Relaxed structures: TiMoS4

In TiMoS4, one S atom in 16 (next to 3 Mo) was replaced by P, Cl or Sb. All runs used one cell of 24 atoms, in which the atoms and the lattice relaxed.

TiMoS4 (P-6m2), relaxed in LDA (SIESTA):
{"group": "P-6m2", "cell": {"a": 3.197, "c": 11.675}, "sites": [["Mo", "1e", "2/3", "1/3", 0], ["S", "2h", "1/3", "2/3", 0.1317], ["S", "2i", "2/3", "1/3", 0.3698], ["Ti", "1d", "1/3", "2/3", 0.5]]}

P substituting for S (next to 3 Mo) in TiMoS4 (P-6m2), 1 in 16, relaxed in LDA (SIESTA):
{"group": "P3m1", "cell": {"a": 6.42, "c": 11.513}, "sites": [["Mo", "1c", "2/3", "1/3", 0.0022], ["Mo", "3d", 0.1674, 0.3349, 0.0017], ["P", "1a", 0, 0, 0.1366], ["S", "1a", 0, 0, 0.8703], ["S", "1c", "2/3", "1/3", 0.3649], ["S", "1c", "2/3", "1/3", 0.6275], ["S", "3d", 0.0005, 0.5003, 0.134], ["S", "3d", 0.1641, 0.3282, 0.3672], ["S", "3d", 0.1685, 0.337, 0.63], ["S", "3d", 0.5013, 0.0026, 0.8686], ["Ti", "1a", 0, 0, 0.5059], ["Ti", "3d", 0.5, 0.0001, 0.496]]}

Cl substituting for S (next to 3 Mo) in TiMoS4 (P-6m2), 1 in 16, relaxed in r2SCAN+D3(BJ) (VASP):
{"group": "P3m1", "cell": {"a": 6.497, "c": 12.048}, "sites": [["Cl", "1a", 0, 0, 0.1338], ["Mo", "1c", "2/3", "1/3", 0.9985], ["Mo", "3d", 0.1694, 0.3388, 0.0003], ["S", "1a", 0, 0, 0.8764], ["S", "1c", "2/3", "1/3", 0.3741], ["S", "1c", "2/3", "1/3", 0.6254], ["S", "3d", 0.0037, 0.5018, 0.8721], ["S", "3d", 0.1666, 0.3332, 0.6251], ["S", "3d", 0.1668, 0.3336, 0.374], ["S", "3d", 0.5004, 0.0009, 0.1261], ["Ti", "1a", 0, 0, 0.4996], ["Ti", "3d", 0.5001, 0.0001, 0.4999]]}

Cl substituting for S (next to 3 Mo) in TiMoS4 (P-6m2), 1 in 16, relaxed in PBE+D3(BJ) (GPAW):
{"group": "P3m1", "cell": {"a": 6.436, "c": 11.785}, "sites": [["Cl", "1a", 0, 0, 0.1369], ["Mo", "1c", "2/3", "1/3", 0.9982], ["Mo", "3d", 0.1686, 0.3372, 0.0002], ["S", "1a", 0, 0, 0.8711], ["S", "1c", "2/3", "1/3", 0.3702], ["S", "1c", "2/3", "1/3", 0.6297], ["S", "3d", 0.0038, 0.5019, 0.8676], ["S", "3d", 0.1665, 0.3331, 0.6293], ["S", "3d", 0.1669, 0.3338, 0.3703], ["S", "3d", 0.5005, 0.0009, 0.1305], ["Ti", "1a", 0, 0, 0.4998], ["Ti", "3d", 0.5001, 0.0002, 0.5002]]}

Cl substituting for S (next to 3 Mo) in TiMoS4 (P-6m2), 1 in 16, relaxed in LDA (SIESTA):
{"group": "P3m1", "cell": {"a": 6.387, "c": 11.658}, "sites": [["Cl", "1a", 0, 0, 0.1375], ["Mo", "1c", "2/3", "1/3", 0.9984], ["Mo", "3d", 0.1683, 0.3367, 0.0004], ["S", "1a", 0, 0, 0.8697], ["S", "1c", "2/3", "1/3", 0.3692], ["S", "1c", "2/3", "1/3", 0.6304], ["S", "3d", 0.0037, 0.5018, 0.8664], ["S", "3d", 0.1665, 0.3331, 0.63], ["S", "3d", 0.1669, 0.3338, 0.3692], ["S", "3d", 0.5005, 0.001, 0.1322], ["Ti", "1a", 0, 0, 0.4996], ["Ti", "3d", 0.5001, 0.0002, 0.5001]]}

Sb substituting for S (next to 3 Mo) in TiMoS4 (P-6m2), 1 in 16, relaxed in r2SCAN+D3(BJ) (VASP):
{"group": "P3m1", "cell": {"a": 6.551, "c": 11.954}, "sites": [["Mo", "1c", "2/3", "1/3", 0.9978], ["Mo", "3d", 0.1704, 0.3408, 0.9967], ["S", "1a", 0, 0, 0.8777], ["S", "1c", "2/3", "1/3", 0.3704], ["S", "1c", "2/3", "1/3", 0.623], ["S", "3d", 0.0006, 0.5003, 0.1236], ["S", "3d", 0.1652, 0.3304, 0.3746], ["S", "3d", 0.1685, 0.3369, 0.6254], ["S", "3d", 0.5015, 0.003, 0.87], ["Sb", "1a", 0, 0, 0.1609], ["Ti", "1a", 0, 0, 0.509], ["Ti", "3d", 0.5004, 0.0009, 0.4968]]}

Sb substituting for S (next to 3 Mo) in TiMoS4 (P-6m2), 1 in 16, relaxed in PBE+D3(BJ) (GPAW):
{"group": "P3m1", "cell": {"a": 6.493, "c": 11.667}, "sites": [["Mo", "1c", "2/3", "1/3", 0.9983], ["Mo", "3d", 0.17, 0.3401, 0.9975], ["S", "1a", 0, 0, 0.8739], ["S", "1c", "2/3", "1/3", 0.3645], ["S", "1c", "2/3", "1/3", 0.6259], ["S", "3d", 0.0005, 0.5003, 0.1285], ["S", "3d", 0.1643, 0.3285, 0.3697], ["S", "3d", 0.1695, 0.3389, 0.6285], ["S", "3d", 0.5011, 0.0022, 0.8663], ["Sb", "1a", 0, 0, 0.1694], ["Ti", "1a", 0, 0, 0.5112], ["Ti", "3d", 0.5009, 0.0018, 0.4951]]}

Sb substituting for S (next to 3 Mo) in TiMoS4 (P-6m2), 1 in 16, relaxed in LDA (SIESTA):
{"group": "P3m1", "cell": {"a": 6.448, "c": 11.62}, "sites": [["Mo", "1c", "2/3", "1/3", 0.9968], ["Mo", "3d", 0.1698, 0.3397, 0.996], ["S", "1a", 0, 0, 0.8718], ["S", "1c", "2/3", "1/3", 0.3654], ["S", "1c", "2/3", "1/3", 0.6272], ["S", "3d", 0.0003, 0.5002, 0.1274], ["S", "3d", 0.1642, 0.3283, 0.3713], ["S", "3d", 0.1697, 0.3394, 0.6297], ["S", "3d", 0.5009, 0.0017, 0.8644], ["Sb", "1a", 0, 0, 0.1699], ["Ti", "1a", 0, 0, 0.5126], ["Ti", "3d", 0.5012, 0.0024, 0.4965]]}
